Relaxed structures: Mo4Se5S3

One point defect at a time was put into Mo4Se5S3: Se vacancy (site 2 of 5); Se vacancy (site 5 of 5); S vacancy (site 3 of 3). The perfect cell has 24 atoms. Its lattice was held, and the atoms relaxed.

A neutral Se vacancy (site 2 of 5) in Mo4Se5S3 (Cm), 24-atom cell, relaxed in r2SCAN+D3(BJ):
23
Lattice="-3.2505 5.6216 -0.0298 -3.2505 -5.6216 0.0298 1.6253 2.7456 12.8123" pbc="T T T"
Se -4.848 -1.007 1.517
Se -1.653 -1.007 1.516
S -3.25 -3.836 1.671
S -3.251 1.756 1.67
Mo -3.25 -2.021 3.18
Mo -4.916 0.903 3.167
Mo -1.585 0.902 3.166
Mo -3.25 3.656 3.154
Se -1.62 -1.012 4.842
Se -1.631 4.61 4.813
Se -3.25 1.817 4.856
Se -4.882 0.942 7.918
Se -1.619 0.941 7.918
S -3.251 -1.876 8.127
S -3.251 3.747 8.093
Mo -1.625 -0.929 9.623
Mo -3.25 1.883 9.607
Mo 0 1.885 9.614
Mo -1.626 4.692 9.594
S -1.627 0.95 11.117
S -1.624 6.572 11.088
Se -3.251 3.768 11.298
Se 0 3.772 11.301

A neutral Se vacancy (site 2 of 5) in Mo4Se5S3 (Cm), 24-atom cell, relaxed in PBE+D3(BJ):
23
Lattice="-3.2286 5.5822 -0.0299 -3.2286 -5.5822 0.0299 1.6143 2.7246 12.5345" pbc="T T T"
Se -4.815 -1.002 1.432
Se -1.643 -1.003 1.431
S -3.228 -3.812 1.584
S -3.229 1.74 1.59
Mo -3.229 -2.012 3.112
Mo -4.887 0.893 3.097
Mo -1.571 0.893 3.096
Mo -3.229 3.63 3.085
Se -1.61 -1.007 4.792
Se -3.228 1.801 4.8
Se -1.619 4.575 4.763
Se -4.851 0.937 7.698
Se -1.606 0.937 7.698
S -3.229 -1.863 7.907
S -3.228 3.72 7.873
Mo -1.614 -0.922 9.416
Mo -3.228 1.871 9.403
Mo 0 1.873 9.412
Mo -1.615 4.66 9.387
S -1.616 0.943 10.926
S -1.612 6.526 10.897
Se -3.228 3.744 11.109
Se 0 3.749 11.113

A neutral Se vacancy (site 5 of 5) in Mo4Se5S3 (Cm), 24-atom cell, relaxed in r2SCAN+D3(BJ):
23
Lattice="-3.2505 5.6216 -0.0298 -3.2505 -5.6216 0.0298 1.6253 2.7456 12.8123" pbc="T T T"
Se -4.876 -0.959 1.473
S -3.261 1.844 1.627
S -3.24 -3.778 1.657
Mo -4.876 0.931 3.133
Mo -1.625 0.897 3.142
Mo -3.293 3.731 3.121
Mo -3.208 -1.89 3.15
Se -1.625 -0.946 4.816
Se -3.226 1.88 4.812
Se -0.024 1.88 4.812
Se -1.625 4.641 4.764
Se -4.874 0.886 7.961
Se -1.627 0.886 7.961
S -3.251 3.695 8.139
S -3.251 -1.926 8.166
Mo 0 1.831 9.649
Mo -1.624 4.64 9.638
Mo -1.626 -0.982 9.668
Mo -3.251 1.831 9.653
S -1.628 6.521 11.13
S -1.623 0.899 11.16
Se -3.251 3.719 11.341
Se 0 3.71 11.344

A neutral Se vacancy (site 5 of 5) in Mo4Se5S3 (Cm), 24-atom cell, relaxed in PBE+D3(BJ):
23
Lattice="-3.2286 5.5822 -0.0299 -3.2286 -5.5822 0.0299 1.6143 2.7246 12.5345" pbc="T T T"
Se -4.843 -0.958 1.389
S -3.237 1.829 1.548
S -3.22 -3.753 1.578
Mo -3.183 -1.875 3.083
Mo -4.843 0.92 3.065
Mo -1.614 0.882 3.075
Mo -3.275 3.707 3.053
Se -1.614 4.604 4.714
Se -1.614 -0.943 4.777
Se -3.205 1.866 4.758
Se -0.024 1.866 4.758
Se -4.841 0.881 7.729
Se -1.616 0.881 7.73
S -3.229 -1.913 7.934
S -3.228 3.67 7.907
Mo -3.229 1.82 9.439
Mo 0 1.819 9.434
Mo -1.613 4.607 9.42
Mo -1.616 -0.975 9.45
S -1.617 6.475 10.928
S -1.611 0.893 10.958
Se -3.229 3.695 11.141
Se 0 3.684 11.145

A neutral S vacancy (site 3 of 3) in Mo4Se5S3 (Cm), 24-atom cell, relaxed in r2SCAN+D3(BJ):
23
Lattice="-3.2505 5.6216 -0.0298 -3.2505 -5.6216 0.0298 1.6253 2.7456 12.8123" pbc="T T T"
Se -4.882 -1.033 1.487
Se -1.619 -1.033 1.487
S -3.251 1.796 1.647
Mo -3.25 3.657 3.131
Mo -3.251 -2.009 3.164
Mo -4.899 0.891 3.156
Mo -1.602 0.891 3.156
Se -1.653 -0.997 4.813
Se -3.251 1.776 4.829
Se 0 1.8 4.825
Se -1.597 4.625 4.783
Se -4.876 0.94 7.95
Se -1.625 0.943 7.947
S -3.25 3.75 8.124
S -3.252 -1.872 8.153
Mo -3.252 1.887 9.639
Mo 0.001 1.888 9.639
Mo -1.625 4.695 9.626
Mo -1.625 -0.926 9.651
S -1.625 0.955 11.142
S -1.625 6.575 11.117
Se -3.255 3.775 11.329
Se 0.004 3.775 11.33

A neutral S vacancy (site 3 of 3) in Mo4Se5S3 (Cm), 24-atom cell, relaxed in PBE+D3(BJ):
23
Lattice="-3.2286 5.5822 -0.0299 -3.2286 -5.5822 0.0299 1.6143 2.7246 12.5345" pbc="T T T"
Se -4.847 -1.026 1.401
Se -1.61 -1.026 1.401
S -3.229 1.781 1.568
Mo -3.229 -1.998 3.095
Mo -4.87 0.884 3.087
Mo -1.588 0.884 3.088
Mo -3.229 3.632 3.061
Se -1.586 4.591 4.732
Se -1.643 -0.991 4.762
Se -3.229 1.765 4.773
Se 0 1.788 4.78
Se -4.843 0.931 7.721
Se -1.614 0.936 7.718
S -3.23 -1.861 7.923
S -3.227 3.721 7.894
Mo -1.614 -0.921 9.434
Mo -3.23 1.873 9.426
Mo 0.001 1.874 9.427
Mo -1.614 4.66 9.411
S -1.614 0.946 10.94
S -1.614 6.527 10.917
Se -3.234 3.75 11.132
Se 0.005 3.75 11.133
